Relaxed structures: VInO2

In VInO2, every V atom was replaced by Nb or Ta. Each began in the structure of VInO2, and the atoms and the lattice relaxed within its symmetry.

VInO2 (R-3m), spin-polarized, relaxed in PBEsol (our DFT code):
{"group": "R-3m", "cell": {"a": 2.96, "c": 20.456}, "sites": [["In", "3a", 0, 0, 0], ["O", "6c", 0, 0, 0.1168], ["V", "3b", 0, 0, 0.5]]}

VInO2 (R-3m), spin-polarized, relaxed in LDA (VASP) (doubtful):
{"group": "R-3m", "cell": {"a": 2.859, "c": 20.279}, "sites": [["In", "3a", 0, 0, 0], ["O", "6c", 0, 0, 0.1129], ["V", "3b", 0, 0, 0.5]]}

VInO2 (R-3m), spin-polarized, relaxed in MS-B86bl (VASP):
{"group": "R-3m", "cell": {"a": 3.017, "c": 20.401}, "sites": [["In", "3a", 0, 0, 0], ["O", "6c", 0, 0, 0.1158], ["V", "3b", 0, 0, 0.5]]}

VInO2 (R-3m), spin-polarized, relaxed in vdW-DF-C09 (SIESTA):
{"group": "R-3m", "cell": {"a": 2.97, "c": 20.597}, "sites": [["In", "3a", 0, 0, 0], ["O", "6c", 0, 0, 0.1171], ["V", "3b", 0, 0, 0.5]]}

NbInO2 (R-3m), unstable to distortion according to a learned potential, relaxed in r2SCAN (our DFT code):
{"group": "R-3m", "cell": {"a": 3.019, "c": 21.888}, "sites": [["In", "3a", 0, 0, 0], ["Nb", "3b", 0, 0, 0.5], ["O", "6c", 0, 0, 0.1112]]}

NbInO2 (R-3m), unstable to distortion according to a learned potential, relaxed in PBEsol (our DFT code):
{"group": "R-3m", "cell": {"a": 2.985, "c": 21.896}, "sites": [["In", "3a", 0, 0, 0], ["Nb", "3b", 0, 0, 0.5], ["O", "6c", 0, 0, 0.1105]]}

NbInO2 (R-3m), unstable to distortion according to a learned potential, relaxed in HSE06 (our DFT code):
{"group": "R-3m", "cell": {"a": 3.004, "c": 22.017}, "sites": [["In", "3a", 0, 0, 0], ["Nb", "3b", 0, 0, 0.5], ["O", "6c", 0, 0, 0.1119]]}

NbInO2 (R-3m), unstable to distortion according to a learned potential, relaxed in vdW-DF-C09 (SIESTA):
{"group": "R-3m", "cell": {"a": 2.992, "c": 21.997}, "sites": [["In", "3a", 0, 0, 0], ["Nb", "3b", 0, 0, 0.5], ["O", "6c", 0, 0, 0.1106]]}

TaInO2 (R-3m), unstable to distortion according to a learned potential, relaxed in r2SCAN (our DFT code):
{"group": "R-3m", "cell": {"a": 3.007, "c": 22.451}, "sites": [["In", "3a", 0, 0, 0], ["O", "6c", 0, 0, 0.1129], ["Ta", "3b", 0, 0, 0.5]]}

TaInO2 (R-3m), unstable to distortion according to a learned potential, relaxed in PBEsol (our DFT code):
{"group": "R-3m", "cell": {"a": 2.981, "c": 22.38}, "sites": [["In", "3a", 0, 0, 0], ["O", "6c", 0, 0, 0.112], ["Ta", "3b", 0, 0, 0.5]]}

TaInO2 (R-3m), unstable to distortion according to a learned potential, relaxed in LDA (VASP):
{"group": "R-3m", "cell": {"a": 2.95, "c": 21.925}, "sites": [["In", "3a", 0, 0, 0], ["O", "6c", 0, 0, 0.1102], ["Ta", "3b", 0, 0, 0.5]]}

TaInO2 (R-3m), unstable to distortion according to a learned potential, relaxed in MS-B86bl (VASP):
{"group": "R-3m", "cell": {"a": 3.004, "c": 23.078}, "sites": [["In", "3a", 0, 0, 0], ["O", "6c", 0, 0, 0.1137], ["Ta", "3b", 0, 0, 0.5]]}

TaInO2 (R-3m), unstable to distortion according to a learned potential, relaxed in HISS (our DFT code):
{"group": "R-3m", "cell": {"a": 2.992, "c": 22.338}, "sites": [["In", "3a", 0, 0, 0], ["O", "6c", 0, 0, 0.1129], ["Ta", "3b", 0, 0, 0.5]]}

TaInO2 (R-3m), unstable to distortion according to a learned potential, relaxed in HSE06 (our DFT code):
{"group": "R-3m", "cell": {"a": 3.003, "c": 22.556}, "sites": [["In", "3a", 0, 0, 0], ["O", "6c", 0, 0, 0.1133], ["Ta", "3b", 0, 0, 0.5]]}

TaInO2 (R-3m), unstable to distortion according to a learned potential, relaxed in vdW-DF-C09 (SIESTA):
{"group": "R-3m", "cell": {"a": 2.99, "c": 22.42}, "sites": [["In", "3a", 0, 0, 0], ["O", "6c", 0, 0, 0.112], ["Ta", "3b", 0, 0, 0.5]]}

NbInO2 (R-3m), held on the lattice of VInO2, relaxed in r2SCAN (our DFT code):
{"group": "R-3m", "cell": {"a": 2.99, "c": 20.091}, "sites": [["In", "3a", 0, 0, 0], ["Nb", "3b", 0, 0, 0.5], ["O", "6c", 0, 0, 0.1071]]}

NbInO2 (R-3m), held on the lattice of VInO2, relaxed in PBEsol (our DFT code):
{"group": "R-3m", "cell": {"a": 2.96, "c": 20.456}, "sites": [["In", "3a", 0, 0, 0], ["Nb", "3b", 0, 0, 0.5], ["O", "6c", 0, 0, 0.1069]]}

NbInO2 (R-3m), held on the lattice of VInO2, relaxed in HSE06 (our DFT code):
{"group": "R-3m", "cell": {"a": 3.016, "c": 19.669}, "sites": [["In", "3a", 0, 0, 0], ["Nb", "3b", 0, 0, 0.5], ["O", "6c", 0, 0, 0.1081]]}

NbInO2 (R-3m), held on the lattice of VInO2, relaxed in vdW-DF-C09 (SIESTA):
{"group": "R-3m", "cell": {"a": 2.97, "c": 20.598}, "sites": [["In", "3a", 0, 0, 0], ["Nb", "3b", 0, 0, 0.5], ["O", "6c", 0, 0, 0.1075]]}
